Relaxed structures: TaSn2S5Se

In a sheet of TaSn2S5Se, a fraction x of the Se atoms was replaced by Te. Every composition used one cell of 18 atoms with 2 of these sites, and the atoms and the in-plane lattice relaxed.

A sheet of Ta2Sn4S10TeSe, relaxed in PBEsol:
18
Lattice="9.56 -5.5609 0 3.2357 5.5627 0 0 0 16.0374" pbc="T T F"
S 6.348 -3.686 6.509
S 3.218 -1.865 6.509
S 9.632 -1.895 6.543
S 6.375 -0.038 6.472
S 3.151 1.875 6.543
S 3.229 5.55 6.549
Ta 5.333 -1.831 7.587
Ta 2.186 3.759 7.616
Sn 8.45 -3.697 8.128
Sn 2.169 -0.043 8.128
Sn 8.525 -0.022 8.066
Sn 5.327 1.839 8.066
S 7.194 -1.825 9.325
S 4.417 -0.21 9.325
S 10.755 -0.188 9.333
S 4.079 3.695 9.333
Se 7.597 2.062 9.479
Te 1.219 2.096 9.791

A sheet of TaSn2S5Te, relaxed in PBEsol:
18
Lattice="9.6063 -5.5878 0 3.264 5.6113 0 0 0 16.0611" pbc="T T F"
S 9.685 -1.889 6.538
S 6.422 -0.011 6.512
S 3.176 1.897 6.538
S 9.612 1.909 6.538
S 6.514 3.711 6.538
S 3.251 5.589 6.512
Ta 5.379 -1.804 7.588
Ta 2.208 3.796 7.588
Sn 8.493 -3.73 8.098
Sn 2.165 -0.049 8.098
Sn 8.6 -0.037 8.098
Sn 5.322 1.87 8.098
S 7.248 -1.846 9.316
S 4.418 -0.2 9.316
S 10.853 -0.188 9.316
S 4.077 3.753 9.316
Te 1.23 2.114 9.747
Te 7.665 2.126 9.747
